Relaxed structures: PbSn4Te5

In PbSn4Te5, a fraction x of the Sn atoms was replaced by Cd. Every composition used one cell of 10 atoms with 4 of these sites, and the atoms and the lattice relaxed.

PbSn4Te5 (I4/m), relaxed in r2SCAN (VASP):
{"group": "I4/m", "cell": {"a": 10.129, "c": 6.405}, "sites": [["Pb", "2a", 0, 0, 0], ["Sn", "8h", 0.1013, 0.3, 0.5], ["Te", "2b", 0, 0, 0.5], ["Te", "8h", 0.1008, 0.3046, 0]]}

PbCdSn3Te5 (Cm), relaxed in PBEsol (VASP):
{"group": "Cm", "cell": {"a": 13.965, "b": 6.279, "c": 9.884, "beta": 134.86}, "sites": [["Cd", "2a", 0.2116, 0, 0.5983], ["Pb", "2a", 0.0103, 0, 0.9971], ["Sn", "2a", 0.1141, 0.5, 0.8029], ["Sn", "2a", 0.3087, 0.5, 0.4004], ["Sn", "2a", 0.4097, 0, 0.1997], ["Te", "2a", 0.0038, 0.5, 0.9915], ["Te", "2a", 0.1149, 0, 0.7921], ["Te", "2a", 0.2051, 0.5, 0.5947], ["Te", "2a", 0.3108, 0, 0.4104], ["Te", "2a", 0.4152, 0.5, 0.2129]]}

PbCd2Sn2Te5 (Cm), relaxed in PBEsol (VASP):
{"group": "Cm", "cell": {"a": 13.818, "b": 6.245, "c": 9.748, "beta": 134.81}, "sites": [["Cd", "2a", 0.0961, 0.5, 0.4035], ["Cd", "2a", 0.1869, 0, 0.8015], ["Pb", "2a", 0.4933, 0.5, 0.0068], ["Sn", "2a", 0.2869, 0.5, 0.1926], ["Sn", "2a", 0.3879, 0, 0.5993], ["Te", "2a", 0.0914, 0, 0.4156], ["Te", "2a", 0.1828, 0.5, 0.787], ["Te", "2a", 0.2996, 0, 0.1978], ["Te", "2a", 0.3864, 0.5, 0.5927], ["Te", "2a", 0.4844, 0, 0.0033]]}

PbCd3SnTe5 (Cm), unstable to distortion according to a learned potential, relaxed in PBEsol (VASP):
{"group": "Cm", "cell": {"a": 13.676, "b": 6.184, "c": 9.656, "beta": 134.83}, "sites": [["Cd", "2a", 0.0965, 0.5, 0.41], ["Cd", "2a", 0.191, 0, 0.8031], ["Cd", "2a", 0.2843, 0.5, 0.1892], ["Pb", "2a", 0.4938, 0.5, 0.0041], ["Sn", "2a", 0.3843, 0, 0.5961], ["Te", "2a", 0.0853, 0, 0.4093], ["Te", "2a", 0.1846, 0.5, 0.7979], ["Te", "2a", 0.3004, 0, 0.2005], ["Te", "2a", 0.3839, 0.5, 0.583], ["Te", "2a", 0.4917, 0, 0.0069]]}

PbCd4Te5 (I4/m), unstable to distortion according to a learned potential, relaxed in r2SCAN (VASP):
{"group": "I4/m", "cell": {"a": 9.698, "c": 6.26}, "sites": [["Cd", "8h", 0.1054, 0.2995, 0.5], ["Pb", "2a", 0, 0, 0], ["Te", "2b", 0, 0, 0.5], ["Te", "8h", 0.1073, 0.3115, 0]]}

PbCd4Te5 (I4/m), unstable to distortion according to a learned potential, relaxed in PBEsol (VASP):
{"group": "I4/m", "cell": {"a": 9.589, "c": 6.137}, "sites": [["Cd", "8h", 0.1068, 0.3002, 0.5], ["Pb", "2a", 0, 0, 0], ["Te", "2b", 0, 0, 0.5], ["Te", "8h", 0.106, 0.3114, 0]]}
